Relaxed structures: AlB3N4

In AlB3N4, every N atom was replaced by P or As. Each began in the structure of AlB3N4, and the atoms and the lattice relaxed within its symmetry.

AlB3P4 (P-6m2), unstable to distortion according to a learned potential, relaxed in PBE+D3(BJ) (Quantum ESPRESSO) (doubtful):
{"group": "P-6m2", "cell": {"a": 3.43, "c": 13.787}, "sites": [["Al", "1a", 0, 0, 0], ["B", "1b", 0, 0, 0.5], ["B", "2g", 0, 0, 0.2481], ["P", "1c", "1/3", "2/3", 0], ["P", "1d", "1/3", "2/3", 0.5], ["P", "2i", "2/3", "1/3", 0.2477]]}

AlB3As4 (P-6m2), unstable to distortion according to a learned potential, relaxed in PBE+D3(BJ) (Quantum ESPRESSO) (doubtful):
{"group": "P-6m2", "cell": {"a": 3.591, "c": 13.992}, "sites": [["Al", "1a", 0, 0, 0], ["As", "1c", "1/3", "2/3", 0], ["As", "1d", "1/3", "2/3", 0.5], ["As", "2i", "2/3", "1/3", 0.2486], ["B", "1b", 0, 0, 0.5], ["B", "2g", 0, 0, 0.2491]]}
